Orthorhombic Al3B4Sb5As2 from first principles

Al3B4Sb5As2 was built from Al3B4P5As2 (Imm2; itself made from BP by substitution) by replacing P by Sb.

Method
r2SCAN: meta-GGA DFT (VASP), gave the structure
PBEsol: plane-wave DFT (VASP), relaxed for itself
PET-OMAD-S: machine-learned potential, relaxed for itself

Computing times, on virtual CPUs of a shared Intel Xeon server
Method | k-points | One run
r2SCAN (VASP) | 8×8×8 | 3.8 min on 16 CPUs
PBEsol (VASP) | 8×8×8 | 4.6 min on 6 CPUs
r2SCAN+rVV10 (VASP) | 8×8×8 | 20 min on 6 CPUs
mBEEF (VASP) | 8×8×8 | 5 min on 16 CPUs
HSE06 (VASP) | 4×4×4 | 35 min on 16 CPUs
PET-OMAD-S | n/a | under 1 s on 1 CPU
One run is the wall time to compute the 14-atom cell from scratch, at fixed geometry with those k-points, plus any analysis of its bands, orbitals and charges, which differs between methods.

The density of states is a broadened average over interpolated bands, and can be 20% or more from the value at the Fermi level itself.

Properties
Formation energy (eV/atom): r2SCAN gives 0.177, PBEsol gives 0.261, PET-OMAD-S gives 0.235
Volume per atom (Å³): r2SCAN gives 21.11, PBEsol gives 20.83, PET-OMAD-S gives 20.70
Density of states within 0.4 eV of E_F (states/eV per atom): r2SCAN gives 0.06, PBEsol gives 0.10

It has no band gap in r2SCAN.

Stability
At 0 K, PET-OMAD-S finds a vibration that is very soft or unstable. In r2SCAN it is unstable against its elements.

Structure
Orthorhombic, Imm2 (No. 44), with a = 3.860 Å, b = 3.874 Å, c = 39.534 Å
B 2a (0, 0, 0.9864), 2a (0, 0, 0.3012), 2a (0, 0, 0.8659), 2a (0, 0, 0.4305)
Al 2a (0, 0, 0.5520), 2a (0, 0, 0.1383), 2a (0, 0, 0.7246)
Sb 2b (0, 1/2, 0.0955), 2b (1/2, 0, 0.1817), 2b (0, 1/2, 0.2687), 2b (1/2, 0, 0.3336), 2b (0, 1/2, 0.3984)
As 2b (1/2, 0, 0.4586), 2b (1/2, 0, 0.0147)